Relaxed structures: BaNi2SnSb

Films of BaNi2SnSb with (100) faces were cut to different thicknesses. Each has the bulk's composition, and bare surfaces. Indices refer to the conventional cell of the ordered crystal (P4/nmm). The in-plane lattice was held at the bulk's, and all atoms relaxed.

BaNi2SnSb (P4/nmm), relaxed in r2SCAN+rVV10:
{"group": "P4/nmm", "origin": 2, "cell": {"a": 4.528, "c": 10.503}, "sites": [["Ba", "2c", 0.25, 0.25, 0.7578], ["Ni", "2a", 0.25, 0.75, 0], ["Ni", "2c", 0.25, 0.25, 0.3727], ["Sb", "2c", 0.25, 0.25, 0.1196], ["Sn", "2b", 0.25, 0.75, 0.5]]}

The (100) surface of BaNi2SnSb (P4/nmm), 4.5 Å film, relaxed in r2SCAN:
10
Lattice="4.5494 0 0 0 10.566 0 0 0 15.2521" pbc="T T F"
Ba 2.275 2.485 6.282
Sb 2.275 9.245 6.347
Sn 0 5.542 6.474
Ni 2.275 6.778 6.921
Ni 0 10.28 7.011
Ni 2.275 0.286 8.241
Ni 0 3.788 8.331
Sn 2.275 5.024 8.778
Sb 0 1.321 8.905
Ba 0 8.081 8.97

The (100) surface of BaNi2SnSb (P4/nmm), 4.5 Å film, relaxed in PBEsol:
10
Lattice="4.5043 0 0 0 10.4136 0 0 0 15.2521" pbc="T T F"
Ba 2.252 2.414 6.32
Sb 2.252 9.111 6.327
Sn 0 5.501 6.473
Ni 2.252 6.686 6.948
Ni 0 10.152 6.996
Ni 2.252 0.262 8.256
Ni 0 3.728 8.304
Sn 2.252 4.912 8.78
Sb 0 1.303 8.925
Ba 0 8 8.932

The (100) surface of BaNi2SnSb (P4/nmm), 4.5 Å film, relaxed in r2SCAN+rVV10:
10
Lattice="4.5274 0 0 0 10.5064 0 0 0 15.2521" pbc="T T F"
Ba 2.264 2.466 6.278
Sb 2.264 9.194 6.339
Sn 0 5.511 6.471
Ni 2.264 6.738 6.917
Ni 0 10.23 7.007
Ni 2.264 0.277 8.245
Ni 0 3.768 8.335
Sn 2.264 4.996 8.781
Sb 0 1.312 8.913
Ba 0 8.041 8.974

The (100) surface of BaNi2SnSb (P4/nmm), 6.8 Å film, relaxed in r2SCAN:
15
Lattice="4.5494 0 0 0 10.566 0 0 0 17.5042" pbc="T T F"
Ba 2.275 2.463 6.234
Sn 0 5.345 6.46
Sb 2.275 9.357 6.462
Ni 2.275 6.666 6.685
Ni 0 10.419 6.926
Ni 2.275 0.058 8.752
Sb 0 1.496 8.752
Ni 0 3.973 8.752
Sn 2.275 5.143 8.752
Ba 0 7.994 8.752
Ni 0 10.419 10.579
Ni 2.275 6.666 10.819
Sn 0 5.345 11.045
Sb 2.275 9.357 11.042
Ba 2.275 2.463 11.27

The (100) surface of BaNi2SnSb (P4/nmm), 6.8 Å film, relaxed in PBEsol:
15
Lattice="4.5043 0 0 0 10.4136 0 0 0 17.5042" pbc="T T F"
Ba 2.252 2.414 6.282
Sn 0 5.282 6.467
Sb 2.252 9.2 6.47
Ni 2.252 6.586 6.688
Ni 0 10.262 6.929
Ni 2.252 0.055 8.752
Sb 0 1.475 8.752
Ni 0 3.925 8.752
Sn 2.252 5.074 8.752
Ba 0 7.89 8.752
Ni 0 10.262 10.575
Ni 2.252 6.586 10.816
Sn 0 5.282 11.037
Sb 2.252 9.2 11.034
Ba 2.252 2.414 11.222

The (100) surface of BaNi2SnSb (P4/nmm), 6.8 Å film, relaxed in r2SCAN+rVV10:
15
Lattice="4.5274 0 0 0 10.5064 0 0 0 17.5042" pbc="T T F"
Ba 2.264 2.447 6.235
Sn 0 5.316 6.46
Sb 2.264 9.297 6.461
Ni 2.264 6.63 6.684
Ni 0 10.359 6.934
Ni 2.264 0.057 8.752
Sb 0 1.494 8.752
Ni 0 3.956 8.752
Sn 2.264 5.117 8.752
Ba 0 7.948 8.752
Ni 0 10.359 10.57
Ni 2.264 6.63 10.82
Sn 0 5.316 11.044
Sb 2.264 9.297 11.043
Ba 2.264 2.447 11.269

The (100) surface of BaNi2SnSb (P4/nmm), 9.0 Å film, relaxed in r2SCAN:
20
Lattice="4.5494 0 0 0 10.566 0 0 0 19.7563" pbc="T T F"
Ba 2.275 2.437 6.33
Sb 2.275 9.281 6.314
Sn 0 5.325 6.416
Ni 2.275 6.646 6.588
Ni 0 10.354 6.908
Ni 2.275 0.04 8.48
Ni 0 3.937 8.704
Sn 2.275 5.239 8.722
Ba 0 8.009 8.687
Sb 0 1.296 8.868
Sb 2.275 9.27 10.888
Sn 0 5.327 11.034
Ba 2.275 2.557 11.07
Ni 2.275 6.629 11.052
Ni 0 10.525 11.277
Ni 2.275 0.212 12.848
Ni 0 3.92 13.168
Sn 2.275 5.241 13.34
Sb 0 1.285 13.443
Ba 0 8.129 13.427

The (100) surface of BaNi2SnSb (P4/nmm), 9.0 Å film, relaxed in PBEsol:
20
Lattice="4.5043 0 0 0 10.4136 0 0 0 19.7563" pbc="T T F"
Sb 2.252 9.124 6.331
Ba 2.252 2.381 6.398
Sn 0 5.243 6.438
Ni 2.252 6.546 6.61
Ni 0 10.204 6.929
Ni 2.252 0.025 8.494
Ni 0 3.857 8.712
Sn 2.252 5.156 8.744
Ba 0 7.892 8.685
Sb 0 1.27 8.904
Sb 2.252 9.144 10.852
Sn 0 5.258 11.013
Ni 2.252 6.556 11.044
Ba 2.252 2.522 11.071
Ni 0 10.388 11.263
Ni 2.252 0.209 12.827
Ni 0 3.868 13.147
Sn 2.252 5.171 13.318
Sb 0 1.289 13.425
Ba 0 8.033 13.359

The (100) surface of BaNi2SnSb (P4/nmm), 9.0 Å film, relaxed in r2SCAN+rVV10:
20
Lattice="4.5274 0 0 0 10.5064 0 0 0 19.7563" pbc="T T F"
Ba 2.264 2.417 6.337
Sb 2.264 9.223 6.321
Sn 0 5.289 6.425
Ni 2.264 6.606 6.595
Ni 0 10.297 6.918
Ni 2.264 0.035 8.489
Ni 0 3.908 8.711
Sn 2.264 5.206 8.728
Ba 0 7.96 8.689
Sb 0 1.291 8.878
Sb 2.264 9.216 10.878
Sn 0 5.301 11.028
Ni 2.264 6.598 11.045
Ba 2.264 2.546 11.067
Ni 0 10.471 11.267
Ni 2.264 0.209 12.839
Ni 0 3.9 13.161
Sn 2.264 5.217 13.331
Sb 0 1.283 13.436
Ba 0 8.09 13.419
